Tetragonal Fe5Co3PdNi from first principles

The starting structure is that of CoFe (Pm-3m), with 1/5 of the Co replaced by Ni and 1/5 of the Co replaced by Pd in one ordered arrangement.

How was it computed?
We optimised the atoms and lattice with plane-wave PBEsol in our DFT code, keeping the symmetry. We then ran the hybrid HSE06 (our DFT code) on the result. For comparison we relaxed it with the machine-learned potential SevenNet-l3i5.

Computing times, on virtual CPUs of a shared AMD EPYC server
Method | k-points | One run
PBEsol (our DFT code) | 11×11×2 | 1.9 min on 1 CPU
r2SCAN (our DFT code) | 11×11×2 | 2 min on 1 CPU
HSE06 (our DFT code) | 10×10×2 | 70 s on 8 CPUs
HISS (our DFT code) | 10×10×2 | 88 s on 8 CPUs
SevenNet-l3i5 | n/a | under 1 s on 1 CPU
PBEsol+DMFT (w2dynamics) | 14×14×2 | not given
One run is the wall time to compute the 10-atom cell from scratch, at fixed geometry with those k-points, plus any analysis of its bands, orbitals and charges, which differs between methods. DMFT's k-points and times are for primitive cells, which can have fewer atoms, and one run covers its bands and all the iterations of its loop.

HSE06 tends to make a metal's bands too wide and its moments too large, so a GGA is often nearer to measurement. Bulk Fe5Co3PdNi was computed with parallel spins. At its relaxed geometry under PBEsol, the lower of two antiparallel starts ends within 15 meV per magnetic atom, so the true order is left open.

Where are the atoms?
The crystal is tetragonal (P4mm). Its primitive cell in fractional coordinates:
a, b, c = 2.691, 2.691, 15.797 Å; α, β, γ = 90°, 90°, 90°
Fe 0 0 0.982
Fe 0 0 0.2156
Fe 0 0 0.4048
Fe 0 0 0.6047
Fe 0 0 0.793
Co 0.5 0.5 0.3114
Co 0.5 0.5 0.7008
Co 0.5 0.5 0.8846
Ni 0.5 0.5 0.5042
Pd 0.5 0.5 0.0989

What is known of its stability?
At 0 K, PBEsol finds no imaginary vibration at the zone centre, though SevenNet-l3i5 finds it unstable, with imaginary vibration in a supercell of 40 atoms (down to 65i cm⁻¹).

What does the calculation predict?
Property | Method and value
Formation energy (eV/atom) | PBEsol gives 0.014, SevenNet-l3i5 gives −0.107
Spin moment per atom (μB) | PBEsol gives 1.97, HSE06 gives 2.24
Volume per atom (Å³) | PBEsol gives 11.44, SevenNet-l3i5 gives 11.93
Bulk modulus (GPa) | PBEsol gives 210, SevenNet-l3i5 gives 154

It has no band gap in PBEsol, and the states at the Fermi level are mainly Fe d and Co d. It has none in HSE06 or HISS either. In Quantum ESPRESSO, PBEsol gives a formation energy of 0.089 eV/atom and a spin moment per atom of 1.65 μB. The force field EAM has no result, as it relaxes the parent to another structure. Dynamical mean-field theory (PBEsol+DMFT in w2dynamics; U = 7.3 eV and J = 0.88 eV on Co d; U = 6.6 eV and J = 0.82 eV on Fe d; U = 8.5 eV and J = 0.93 eV on Ni d; U = 5.1 eV and J = 0.7 eV on Pd d) describes the paramagnet at 600 K. Such results depend on U and J. The paramagnet is a bad metal, in which d electrons of Fe scatter too strongly to form quasiparticles, so it has no mass enhancement. It has unscreened d moments of up to 2.5 μB.